Relaxed structures: MgSiO3

In MgSiO3, one Si atom in 8 was replaced by Ag or Pb. All runs used one cell of 40 atoms, in which the atoms and the lattice relaxed.

MgSiO3 (R-3), relaxed in r2SCAN0:
{"group": "R-3", "cell": {"a": 4.697, "c": 13.472}, "sites": [["Mg", "6c", 0, 0, 0.1406], ["O", "18f", 0.0112, 0.3806, 0.9265], ["Si", "6c", 0, 0, 0.3421]]}

Ag substituting for Si in MgSiO3 (R-3), 1 in 8, spin-polarized, relaxed in r2SCAN:
{"group": "R3", "cell": {"a": 9.607, "c": 13.605}, "sites": [["Ag", "3a", 0, 0, 0.3466], ["Mg", "3a", 0, 0, 0.1421], ["Mg", "3a", 0, 0, 0.8592], ["Mg", "9b", 0.1642, 0.3345, 0.1961], ["Mg", "9b", 0.1671, 0.8273, 0.4739], ["O", "9b", 0.0012, 0.1818, 0.0724], ["O", "9b", 0.0053, 0.691, 0.0719], ["O", "9b", 0.0205, 0.1608, 0.7397], ["O", "9b", 0.0239, 0.8521, 0.5923], ["O", "9b", 0.0286, 0.3532, 0.5937], ["O", "9b", 0.1522, 0.6738, 0.5927], ["O", "9b", 0.1595, 0.4647, 0.0784], ["O", "9b", 0.1801, 0.6951, 0.9204], ["Si", "3a", 0, 0, 0.6569], ["Si", "9b", 0.0002, 0.5011, 0.342], ["Si", "9b", 0.01, 0.5034, 0.6584]]}

Ag substituting for Si in MgSiO3 (R-3), 1 in 8, spin-polarized, relaxed in PBEsol:
{"group": "R3", "cell": {"a": 9.633, "c": 13.629}, "sites": [["Ag", "3a", 0, 0, 0.3465], ["Mg", "3a", 0, 0, 0.142], ["Mg", "3a", 0, 0, 0.8598], ["Mg", "9b", 0.1642, 0.3346, 0.1967], ["Mg", "9b", 0.1669, 0.8273, 0.4733], ["O", "9b", 0.0015, 0.1823, 0.0726], ["O", "9b", 0.0054, 0.6914, 0.0722], ["O", "9b", 0.0205, 0.1606, 0.7399], ["O", "9b", 0.0244, 0.8523, 0.5921], ["O", "9b", 0.0289, 0.3535, 0.5934], ["O", "9b", 0.1519, 0.674, 0.5925], ["O", "9b", 0.1601, 0.4651, 0.0783], ["O", "9b", 0.1806, 0.6951, 0.9203], ["Si", "3a", 0, 0, 0.6571], ["Si", "9b", 0.0003, 0.501, 0.3419], ["Si", "9b", 0.0097, 0.5033, 0.6585]]}

Ag substituting for Si in MgSiO3 (R-3), 1 in 8, spin-polarized, relaxed in r2SCAN+rVV10:
{"group": "R3", "cell": {"a": 9.591, "c": 13.561}, "sites": [["Ag", "3a", 0, 0, 0.3467], ["Mg", "3a", 0, 0, 0.1424], ["Mg", "3a", 0, 0, 0.8591], ["Mg", "9b", 0.164, 0.3343, 0.1959], ["Mg", "9b", 0.167, 0.8272, 0.4741], ["O", "9b", 0.0012, 0.1817, 0.0726], ["O", "9b", 0.0054, 0.6909, 0.0722], ["O", "9b", 0.0204, 0.1608, 0.7398], ["O", "9b", 0.0238, 0.8519, 0.592], ["O", "9b", 0.0285, 0.3531, 0.5935], ["O", "9b", 0.1523, 0.6738, 0.5925], ["O", "9b", 0.1593, 0.4649, 0.0784], ["O", "9b", 0.1802, 0.695, 0.9202], ["Si", "3a", 0, 0, 0.6567], ["Si", "9b", 0.0002, 0.5011, 0.3422], ["Si", "9b", 0.01, 0.5032, 0.6582]]}

Pb substituting for Si in MgSiO3 (R-3), 1 in 8, relaxed in r2SCAN:
{"group": "R3", "cell": {"a": 9.664, "c": 13.634}, "sites": [["Mg", "3a", 0, 0, 0.1412], ["Mg", "3a", 0, 0, 0.859], ["Mg", "9b", 0.0042, 0.5003, 0.8637], ["Mg", "9b", 0.1702, 0.8252, 0.4748], ["O", "9b", 0.0065, 0.6911, 0.0702], ["O", "9b", 0.0227, 0.1612, 0.7391], ["O", "9b", 0.0227, 0.8514, 0.5913], ["O", "9b", 0.0292, 0.3527, 0.5939], ["O", "9b", 0.1522, 0.4569, 0.0817], ["O", "9b", 0.1533, 0.6747, 0.5912], ["O", "9b", 0.156, 0.4886, 0.7369], ["O", "9b", 0.1831, 0.149, 0.2537], ["Pb", "3a", 0, 0, 0.3589], ["Si", "3a", 0, 0, 0.656], ["Si", "9b", 0.0145, 0.505, 0.6567], ["Si", "9b", 0.1653, 0.8315, 0.6751]]}

Pb substituting for Si in MgSiO3 (R-3), 1 in 8, relaxed in PBEsol:
{"group": "R3", "cell": {"a": 9.692, "c": 13.66}, "sites": [["Mg", "3a", 0, 0, 0.1411], ["Mg", "3a", 0, 0, 0.8597], ["Mg", "9b", 0.0042, 0.5002, 0.8644], ["Mg", "9b", 0.1699, 0.8249, 0.4743], ["O", "9b", 0.0069, 0.6915, 0.0703], ["O", "9b", 0.0229, 0.161, 0.7393], ["O", "9b", 0.0231, 0.8516, 0.5912], ["O", "9b", 0.0295, 0.3528, 0.5937], ["O", "9b", 0.152, 0.4564, 0.0819], ["O", "9b", 0.153, 0.6749, 0.591], ["O", "9b", 0.1558, 0.4885, 0.737], ["O", "9b", 0.183, 0.1483, 0.2534], ["Pb", "3a", 0, 0, 0.3589], ["Si", "3a", 0, 0, 0.6562], ["Si", "9b", 0.0144, 0.5049, 0.6568], ["Si", "9b", 0.1652, 0.8314, 0.6748]]}

Pb substituting for Si in MgSiO3 (R-3), 1 in 8, relaxed in r2SCAN+rVV10:
{"group": "R3", "cell": {"a": 9.648, "c": 13.585}, "sites": [["Mg", "3a", 0, 0, 0.1418], ["Mg", "3a", 0, 0, 0.8588], ["Mg", "9b", 0.0047, 0.5004, 0.8635], ["Mg", "9b", 0.17, 0.825, 0.4749], ["O", "9b", 0.0068, 0.691, 0.0704], ["O", "9b", 0.0225, 0.8512, 0.591], ["O", "9b", 0.0227, 0.1612, 0.7392], ["O", "9b", 0.0292, 0.3526, 0.5937], ["O", "9b", 0.1516, 0.4568, 0.0817], ["O", "9b", 0.1534, 0.6746, 0.591], ["O", "9b", 0.1561, 0.4887, 0.7372], ["O", "9b", 0.1829, 0.1487, 0.2535], ["Pb", "3a", 0, 0, 0.3595], ["Si", "3a", 0, 0, 0.6557], ["Si", "9b", 0.0144, 0.5048, 0.6565], ["Si", "9b", 0.1653, 0.8313, 0.6753]]}

Pb substituting for Si in MgSiO3 (R-3), 1 in 8, relaxed in r2SCAN0:
{"group": "R3", "cell": {"a": 9.59, "c": 13.541}, "sites": [["Mg", "3a", 0, 0, 0.141], ["Mg", "3a", 0, 0, 0.8588], ["Mg", "9b", 0.0043, 0.5004, 0.8632], ["Mg", "9b", 0.1703, 0.8254, 0.4751], ["O", "9b", 0.0067, 0.6911, 0.0702], ["O", "9b", 0.0227, 0.1612, 0.739], ["O", "9b", 0.0227, 0.8513, 0.5916], ["O", "9b", 0.029, 0.3525, 0.5941], ["O", "9b", 0.1533, 0.4583, 0.0815], ["O", "9b", 0.1533, 0.6747, 0.5914], ["O", "9b", 0.1558, 0.4884, 0.7368], ["O", "9b", 0.1827, 0.1489, 0.2541], ["Pb", "3a", 0, 0, 0.3582], ["Si", "3a", 0, 0, 0.6562], ["Si", "9b", 0.0144, 0.5049, 0.6569], ["Si", "9b", 0.1652, 0.8314, 0.675]]}

Pb substituting for Si in MgSiO3 (R-3), 1 in 8, relaxed in HSE06:
{"group": "R3", "cell": {"a": 9.645, "c": 13.642}, "sites": [["Mg", "3a", 0, 0, 0.1399], ["Mg", "3a", 0, 0, 0.8597], ["Mg", "9b", 0.0035, 0.5001, 0.864], ["Mg", "9b", 0.1704, 0.8254, 0.4744], ["O", "9b", 0.0064, 0.6912, 0.0699], ["O", "9b", 0.0227, 0.1611, 0.7389], ["O", "9b", 0.0232, 0.8518, 0.5919], ["O", "9b", 0.0289, 0.3527, 0.5942], ["O", "9b", 0.1531, 0.6749, 0.5913], ["O", "9b", 0.1541, 0.4583, 0.0817], ["O", "9b", 0.1555, 0.4883, 0.7365], ["O", "9b", 0.1829, 0.1491, 0.2541], ["Pb", "3a", 0, 0, 0.3575], ["Si", "3a", 0, 0, 0.6566], ["Si", "9b", 0.0144, 0.5051, 0.6572], ["Si", "9b", 0.1653, 0.8316, 0.6746]]}
